Relaxed structures: Ca2RhF8

Films of Ca2RhF8 were cut with (001) or (100) faces. Each has the bulk's composition, and bare surfaces. Indices refer to the conventional cell of the ordered crystal (C2/m). The in-plane lattice was held at the bulk's, and all atoms relaxed.

Ca2RhF8 (C2/m), spin-polarized, relaxed in PBEsol:
{"group": "C2/m", "cell": {"a": 9.546, "b": 7.26, "c": 4.502, "beta": 109.82}, "sites": [["Ca", "4i", 0.156, 0.5, 0.3578], ["F", "4i", 0.0902, 0.5, 0.8083], ["F", "4i", 0.1219, 0, 0.7513], ["F", "8j", 0.1344, 0.1808, 0.2639], ["Rh", "2a", 0, 0, 0]]}

Ca2RhF8 (C2/m), spin-polarized, relaxed in r2SCAN:
{"group": "C2/m", "cell": {"a": 9.576, "b": 7.265, "c": 4.502, "beta": 109.68}, "sites": [["Ca", "4i", 0.1569, 0.5, 0.3591], ["F", "4i", 0.0904, 0.5, 0.8085], ["F", "4i", 0.121, 0, 0.7492], ["F", "8j", 0.1343, 0.1817, 0.2613], ["Rh", "2a", 0, 0, 0]]}

The (001) surface of Ca2RhF8 (C2/m), 8.5 Å film, spin-polarized, relaxed in HSE06:
22
Lattice="6.0382 -0.0034 0 -1.6164 5.8179 0 0 0 20.2659" pbc="T T F"
F -0.001 0.001 6.661
F 3.394 0.321 6.721
F 5.019 2.458 6.721
Ca 0.183 4.45 6.82
F 1.799 3.22 7.313
Rh 4.844 0.905 7.823
F 3.653 1.811 8.924
F 0.012 4.58 8.942
F 0.269 1.417 8.992
F 3.128 5.176 8.992
Ca 1.828 3.198 9.502
Ca -1.076 5.407 10.764
F 4.754 0.973 11.342
F 2.1 1.37 11.274
F 3.663 3.425 11.274
F 0.741 4.025 11.324
Rh 3.563 1.879 12.443
F -1.047 5.385 12.953
Ca 0.57 4.155 13.446
F 3.388 0.325 13.545
F 5.013 2.463 13.545
F 2.37 2.787 13.605

The (001) surface of Ca2RhF8 (C2/m), 8.5 Å film, spin-polarized, relaxed in PBEsol:
22
Lattice="5.9965 0 0 -1.602 5.7786 0 0 0 20.2659" pbc="T T F"
F 3.36 0.317 6.738
F 4.987 2.457 6.738
F -1.587 5.767 6.659
Ca 0.203 4.406 6.844
F 1.811 3.183 7.343
Rh 4.822 0.893 7.844
F 0.028 4.539 8.948
F 0.299 1.399 9.018
F 3.637 1.795 8.978
F 3.127 5.117 9.018
Ca 1.822 3.175 9.521
Ca -1.07 5.374 10.745
F 2.055 1.371 11.247
F 3.622 3.432 11.247
F 4.714 0.976 11.288
F 0.724 4.009 11.318
Rh 3.529 1.877 12.422
F -1.059 5.365 12.923
Ca 0.55 4.142 13.422
F 3.364 0.314 13.528
F 4.991 2.454 13.528
F 2.339 2.782 13.607

The (001) surface of Ca2RhF8 (C2/m), 8.5 Å film, spin-polarized, relaxed in r2SCAN:
22
Lattice="6.0097 -0.0066 0 -1.6119 5.7895 0 0 0 20.2659" pbc="T T F"
F 3.367 0.317 6.734
F 4.992 2.454 6.734
F -1.596 5.778 6.668
Ca 0.2 4.412 6.818
F 1.818 3.181 7.326
Rh 4.828 0.892 7.845
F 0.02 4.548 8.937
F 0.297 1.404 9.019
F 3.633 1.801 8.963
F 3.125 5.122 9.019
Ca 1.821 3.179 9.522
Ca -1.077 5.383 10.744
F 2.059 1.368 11.247
F 3.629 3.433 11.247
F 4.733 0.964 11.303
F 0.724 4.013 11.329
Rh 3.538 1.873 12.421
F -1.074 5.38 12.94
Ca 0.544 4.15 13.448
F 3.374 0.311 13.532
F 4.999 2.448 13.532
F 2.341 2.784 13.598

The (100) surface of Ca2RhF8 (C2/m), 9.0 Å film, spin-polarized, relaxed in HSE06:
22
Lattice="4.5369 0 0 0 7.3048 0 0 0 20.2934" pbc="T T F"
F 0.184 3.652 6.61
F 2.359 2.248 6.67
F 2.359 5.057 6.67
Ca 2.715 0 6.789
F 0.437 0 7.105
Rh 1.607 3.652 7.755
F 2.819 0 8.905
F 3.104 3.652 8.899
F 0.851 2.312 8.962
F 0.851 4.993 8.962
Ca 0.537 0 9.488
Ca 4.352 3.652 10.805
F 4.038 1.34 11.331
F 4.038 5.965 11.331
F 1.785 0 11.395
F 2.07 3.652 11.389
Rh 3.282 0 12.538
F 4.452 3.652 13.188
Ca 2.174 3.652 13.505
F 2.53 1.404 13.623
F 2.53 5.9 13.623
F 0.169 0 13.684

The (100) surface of Ca2RhF8 (C2/m), 9.0 Å film, spin-polarized, relaxed in PBEsol:
22
Lattice="4.5025 0 0 0 7.2598 0 0 0 20.2934" pbc="T T F"
F 2.325 2.225 6.668
F 0.117 3.63 6.651
F 2.325 5.035 6.668
Ca 2.675 0 6.827
F 0.416 0 7.151
Rh 1.58 3.63 7.773
F 2.775 0 8.929
F 3.104 3.63 8.893
F 0.835 2.283 8.993
F 0.835 4.976 8.993
Ca 0.512 0 9.503
Ca 4.34 3.63 10.79
F 4.017 1.347 11.3
F 4.017 5.913 11.3
F 1.748 0 11.4
F 2.077 3.63 11.364
Rh 3.272 0 12.521
F 4.436 3.63 13.143
Ca 2.177 3.63 13.466
F 0.232 0 13.642
F 2.528 1.405 13.626
F 2.528 5.855 13.626

The (100) surface of Ca2RhF8 (C2/m), 9.0 Å film, spin-polarized, relaxed in r2SCAN:
22
Lattice="4.5021 0 0 0 7.2652 0 0 0 20.2934" pbc="T T F"
F 0.121 3.633 6.623
F 2.318 2.226 6.653
F 2.318 5.039 6.653
Ca 2.688 0 6.801
F 0.427 0 7.135
Rh 1.574 3.633 7.758
F 2.782 0 8.923
F 3.094 3.633 8.889
F 0.834 2.284 8.986
F 0.834 4.981 8.986
Ca 0.518 0 9.5
Ca 4.333 3.633 10.793
F 4.018 1.349 11.308
F 4.018 5.916 11.308
F 1.758 0 11.405
F 2.07 3.633 11.371
Rh 3.278 0 12.535
F 4.425 3.633 13.159
Ca 2.164 3.633 13.493
F 2.533 1.407 13.641
F 2.533 5.858 13.641
F 0.228 0 13.67
